Crystal record: ZrNi2Sn (P63/mmc)

ZrNi2Sn was modelled from ZrNi2Al (P63/mmc) by replacing Al by Sn.

Our DFT code relaxed the cell in r2SCAN, with our DFT code's soft PAW datasets, plane waves to 500 eV, Gaussian smearing of 0.1 eV. A copy was also relaxed with the hybrid HSE06 (our DFT code) and PBEsol (our DFT code).

Computing times, on virtual CPUs of a shared AMD EPYC server
Method | k-points | One run
r2SCAN (our DFT code) | 10×10×5 | 50 s on 1 CPU
PBEsol (our DFT code) | 10×10×5 | 29 s on 1 CPU
SCAN (VASP) | 10×10×5 | not given
HSE06 (our DFT code) | 8×8×4 | 78 s on 6 CPUs
One run is the wall time to compute the 8-atom cell from scratch, at fixed geometry with those k-points, plus any analysis of its bands, orbitals and charges, which differs between methods.

The properties listed below are for a state with no moment on Ni. The resistivity is only the part that phonons cause in a perfect, ordered crystal, by the Boltzmann equation with harmonic phonons and no thermal expansion. In tests, half of 74 compounds measured 1.1 to 2 times r2SCAN's value, or 1.2 to 2.1 times PBEsol's, in part from their defects. A quarter measured more, carbides often several times as much, and a few about a third less than was computed. The mean over directions is the inverse of the mean conductivity, and is near a polycrystal's value. HSE06 tends to make a metal's bands too wide and its moments too large, so a GGA is often nearer to measurement.

The crystal is hexagonal (P63/mmc). Its primitive cell in POSCAR format:
ZrNi2Sn
1.0
4.2469 0 0
-2.1234 3.6779 0
0 0 8.1129
Sn Ni Zr
2 4 2
Direct
0 0 0
0 0 0.5
0.3333 0.6667 0.5908
0.6667 0.3333 0.4092
0.6667 0.3333 0.0908
0.3333 0.6667 0.9092
0.3333 0.6667 0.25
0.6667 0.3333 0.75

At 0 K, r2SCAN finds no imaginary vibration in a supercell of 256 atoms.

Formation energy (eV/atom): r2SCAN gives −0.530, HSE06 gives −0.578, PBEsol gives −0.579
Volume per atom (Å³): r2SCAN gives 15.84, HSE06 gives 15.73, PBEsol gives 15.56
Resistivity from phonons at 300 K (mean over directions), in μΩ cm: r2SCAN gives 34.7, PBEsol gives 33.1
Bulk modulus (GPa): PBEsol gives 162

It has no band gap in r2SCAN, and the states at the Fermi level are mainly Ni d and Zr d. It has none in HSE06 either.